Relaxed structures: In2PSb

The amount of Te in In2PSb was varied, by putting it in place of one Sb atom (site 1 of 4) in cells of 32 and 16 atoms. In each cell the atoms and the lattice relaxed.

In2PSb (Pmm2), relaxed in PBE (VASP):
{"group": "Pmm2", "cell": {"a": 4.459, "b": 4.46, "c": 25.135}, "sites": [["In", "1a", 0, 0, 0.2471], ["In", "1a", 0, 0, 0.4973], ["In", "1a", 0, 0, 0.7466], ["In", "1a", 0, 0, 0.9964], ["In", "1d", 0.5, 0.5, 0.1346], ["In", "1d", 0.5, 0.5, 0.3848], ["In", "1d", 0.5, 0.5, 0.635], ["In", "1d", 0.5, 0.5, 0.8582], ["P", "1b", 0, 0.5, 0.8023], ["P", "1c", 0.5, 0, 0.1907], ["P", "1c", 0.5, 0, 0.441], ["P", "1c", 0.5, 0, 0.691], ["Sb", "1b", 0, 0.5, 0.0653], ["Sb", "1b", 0, 0.5, 0.3159], ["Sb", "1b", 0, 0.5, 0.5661], ["Sb", "1c", 0.5, 0, 0.9275]]}

Te substituting for Sb (site 1 of 4) in In2PSb (Pmm2), 12.5% Te, relaxed in PBE (VASP):
32
Lattice="-4.4772 4.4668 0 4.4772 4.4668 0 0 -4.4668 -25.2324" pbc="T T T"
Sb 0 -2.233 -23.607
Sb 0 2.233 -23.61
In -2.237 2.233 -21.892
In 2.237 2.233 -21.892
P -2.239 0 -20.454
P 2.239 0 -20.454
In 0 0.06 -19.099
In 0 4.406 -19.099
Te 0 -2.233 -17.257
Sb 0 2.233 -17.263
In -2.175 2.233 -15.434
In 2.175 2.233 -15.434
P -2.239 0 -14.068
P 2.239 0 -14.068
In 0 0.001 -12.635
In 0 4.466 -12.635
Sb 0 2.233 -10.919
Sb 0 6.7 -10.921
In -2.238 2.233 -9.18
In 2.238 2.233 -9.18
P -2.239 4.467 -7.781
P 2.239 4.467 -7.781
In 0 0.001 -6.378
In 0 4.466 -6.378
P 0 2.233 -4.983
P 0 6.7 -4.984
In -2.239 2.233 -3.584
In 2.239 2.233 -3.584
Sb -2.239 4.467 -1.842
Sb 2.239 4.467 -1.842
In 0 0 -0.123
In 0 4.466 -0.123

Te substituting for Sb (site 1 of 4) in In2PSb (Pmm2), 25% Te, relaxed in PBE (VASP):
16
Lattice="0 -4.4994 0 -4.4927 0 0 0 0 -25.2438" pbc="T T T"
Sb 0 -2.25 -23.669
In -2.246 -2.25 -21.95
P -2.246 0 -20.517
In 0 0 -19.192
Te 0 -2.25 -17.269
In -2.246 -2.25 -15.345
P -2.246 0 -14.027
In 0 0 -12.587
Sb 0 -2.25 -10.878
In -2.246 -2.25 -9.15
P -2.246 0 -7.763
In 0 0 -6.374
P 0 -2.25 -4.992
In -2.246 -2.25 -3.596
Sb -2.246 0 -1.869
In 0 0 -0.152
